Tetragonal AgAuMn2As2 from first principles

AgAuMn2As2 was built from AgCuMn2As2 (P-4m2; itself made from CuMnAs by substitution) by replacing Cu by Au.

How was it computed?
The geometry is from PBEsol (VASP, 500 eV cutoff) under symmetry constraints. Values from the machine-learned potential SevenNet-l3i5 follow a separate relaxation.

Computing times, on virtual CPUs of a shared server
Method | k-points | One run
PBEsol (VASP) | 10×10×5 | 3.2 min on 1 CPU
SevenNet-l3i5 | n/a | under 1 s on 1 CPU
One run is the wall time to compute the 6-atom cell from scratch, at fixed geometry with those k-points, plus any analysis of its bands, orbitals and charges, which differs between methods.

A machine-learned potential finds that this structure, once disturbed, distorts and gains at least 73 meV per atom. The density of states is a broadened average over interpolated bands, and can be 20% or more from the value at the Fermi level itself. The formation energy's elemental references include antiferromagnetic fcc Mn. Bulk AgAuMn2As2 was computed with parallel spins. At its relaxed geometry under PBEsol, the lower of two antiparallel starts ends about 20 meV per magnetic atom higher, and no other order was tried.

Where are the atoms?
The crystal is tetragonal (P-4m2). Its primitive cell in JSON:
{"lattice_angstrom": [[3.7142, 0.0, 0.0], [0.0, 3.7142, 0.0], [0.0, 0.0, 7.2406]], "species": ["Mn", "Mn", "Au", "As", "As", "Ag"], "fractional": [[0.0, 0.5, 0.1945], [0.5, 0.0, 0.8055], [0.0, 0.0, 0.5], [0.0, 0.5, 0.8498], [0.5, 0.0, 0.1502], [0.5, 0.5, 0.5]]}

What does the calculation predict?
Formation energy (eV/atom): PBEsol gives 0.130, SevenNet-l3i5 gives 0.056
Spin moment per atom (μB): PBEsol gives 1.16
Volume per atom (Å³): PBEsol gives 16.65, SevenNet-l3i5 gives 17.58
Density of states at E_F (states/eV per atom): PBEsol gives 0.46

It has no band gap in PBEsol.

What is known of its stability?
At 0 K, SevenNet-l3i5 finds it unstable against strain. In PBEsol it is unstable against its elements.